Relaxed structures: Mo2VS3Se3

In Mo2VS3Se3, every Mo atom was replaced by Ti or W. Each began in the structure of Mo2VS3Se3, and the atoms and the lattice relaxed within its symmetry.

W2VS3Se3 (Cm), relaxed in rev-vdW-DF2 (VASP):
{"group": "Cm", "cell": {"a": 15.49, "b": 3.245, "c": 7.347, "beta": 112.24}, "sites": [["S", "2a", 0.2799, 0, 0.3214], ["S", "2a", 0.3334, 0.5, 0.902], ["S", "2a", 0.4414, 0.5, 0.6408], ["Se", "2a", 0.1182, 0.5, 0.961], ["Se", "2a", 0.1649, 0, 0.595], ["Se", "2a", 0.4919, 0, 0.2536], ["V", "2a", 0.3367, 0, 0.6705], ["W", "2a", 0.167, 0.5, 0.3322], ["W", "2a", 0.4986, 0.5, 0.9935]]}

Ti2VS3Se3 (Cm), held on the lattice of Mo2VS3Se3, spin-polarized, relaxed in rev-vdW-DF2 (VASP):
{"group": "Cm", "cell": {"a": 15.403, "b": 3.244, "c": 7.289, "beta": 111.65}, "sites": [["S", "2a", 0.2833, 0, 0.3189], ["S", "2a", 0.3303, 0.5, 0.9016], ["S", "2a", 0.4392, 0.5, 0.6389], ["Se", "2a", 0.1176, 0.5, 0.9635], ["Se", "2a", 0.1637, 0, 0.5945], ["Se", "2a", 0.4945, 0, 0.2564], ["Ti", "2a", 0.1737, 0.5, 0.3343], ["Ti", "2a", 0.4961, 0.5, 0.9949], ["V", "2a", 0.3336, 0, 0.6671]]}
